Relaxed structures: WSTe

One point defect at a time was put into WSTe: W vacancy (next to 6 S); S-on-W antisite (next to 6 S); H interstitial. The perfect cell has 24 atoms. Its lattice was held, and the atoms relaxed.

WSTe (P-6m2), relaxed in r2SCAN+D3(BJ):
{"group": "P-6m2", "cell": {"a": 3.333, "c": 13.325}, "sites": [["S", "2h", "1/3", "2/3", 0.3867], ["Te", "2g", 0, 0, 0.1412], ["W", "1b", 0, 0, 0.5], ["W", "1c", "1/3", "2/3", 0]]}

A neutral W vacancy (next to 6 S) in WSTe (P-6m2), 24-atom cell, spin-polarized, relaxed in r2SCAN+D3(BJ):
{"group": "P-6m2", "cell": {"a": 6.666, "c": 13.325}, "sites": [["S", "2i", "2/3", "1/3", 0.3909], ["S", "6n", 0.1745, 0.3489, 0.3854], ["Te", "2g", 0, 0, 0.1423], ["Te", "6n", 0.5001, 0.0001, 0.1423], ["W", "1e", "2/3", "1/3", 0], ["W", "3j", 0.1665, 0.333, 0], ["W", "3k", 0.021, 0.5105, 0.5]]}

A neutral W vacancy (next to 6 S) in WSTe (P-6m2), 24-atom cell, spin-polarized, relaxed in rVV10:
{"group": "P-6m2", "cell": {"a": 6.778, "c": 13.416}, "sites": [["S", "2i", "2/3", "1/3", 0.3901], ["S", "6n", 0.1744, 0.3487, 0.3848], ["Te", "2g", 0, 0, 0.144], ["Te", "6n", 0.5001, 0.0002, 0.1442], ["W", "1e", "2/3", "1/3", 0], ["W", "3j", 0.1666, 0.3331, 0], ["W", "3k", 0.0203, 0.5102, 0.5]]}

A neutral S-on-W antisite (next to 6 S) in WSTe (P-6m2), 24-atom cell, relaxed in r2SCAN+D3(BJ):
{"group": "Amm2", "cell": {"a": 13.325, "b": 6.666, "c": 11.546}, "sites": [["S", "2a", 0, 0, 0.069], ["S", "4c", 0.1116, 0, 0.33], ["S", "4c", 0.114, 0, 0.8206], ["S", "8f", 0.1146, 0.2366, 0.5796], ["Te", "4c", 0.3581, 0, 0.994], ["Te", "4c", 0.3592, 0, 0.4944], ["Te", "8f", 0.3581, 0.2499, 0.2443], ["W", "2a", 0, 0, 0.4981], ["W", "2b", 0.5, 0, 0.3268], ["W", "2b", 0.5, 0, 0.8275], ["W", "4d", 0, 0.2384, 0.7444], ["W", "4e", 0.5, 0.2486, 0.0779]]}

A neutral S-on-W antisite (next to 6 S) in WSTe (P-6m2), 24-atom cell, relaxed in rVV10:
{"group": "Amm2", "cell": {"a": 13.416, "b": 6.778, "c": 11.739}, "sites": [["S", "2b", 0.5, 0, 0.073], ["S", "4c", 0.3851, 0, 0.8243], ["S", "4c", 0.3875, 0, 0.3329], ["S", "8f", 0.3841, 0.2347, 0.5832], ["Te", "4c", 0.1421, 0, 0.4976], ["Te", "4c", 0.144, 0, 0.9972], ["Te", "8f", 0.1436, 0.25, 0.7476], ["W", "2a", 0, 0, 0.3298], ["W", "2a", 0, 0, 0.831], ["W", "2b", 0.5, 0, 0.5008], ["W", "4d", 0, 0.2479, 0.0812], ["W", "4e", 0.5, 0.2377, 0.7479]]}

A neutral H interstitial in WSTe (P-6m2), 24-atom cell, spin-polarized, relaxed in r2SCAN+D3(BJ):
{"group": "P-6m2", "cell": {"a": 6.666, "c": 13.325}, "sites": [["H", "1e", "2/3", "1/3", 0], ["S", "2g", 0, 0, 0.3873], ["S", "6n", 0.5, 0, 0.3874], ["Te", "2h", "1/3", "2/3", 0.1444], ["Te", "6n", 0.3311, 0.1656, 0.1435], ["W", "1a", 0, 0, 0], ["W", "1d", "1/3", "2/3", 0.5], ["W", "3j", 0.0047, 0.5023, 0], ["W", "3k", 0.3333, 0.1666, 0.5]]}

A neutral H interstitial in WSTe (P-6m2), 24-atom cell, spin-polarized, relaxed in rVV10:
{"group": "P-6m2", "cell": {"a": 6.778, "c": 13.416}, "sites": [["H", "1e", "2/3", "1/3", 0], ["S", "2g", 0, 0, 0.3866], ["S", "6n", 0.5, 0, 0.3866], ["Te", "2h", "1/3", "2/3", 0.1461], ["Te", "6n", 0.3311, 0.1656, 0.1452], ["W", "1a", 0, 0, 0], ["W", "1d", "1/3", "2/3", 0.5], ["W", "3j", 0.0047, 0.5024, 0], ["W", "3k", 0.3333, 0.1667, 0.5]]}
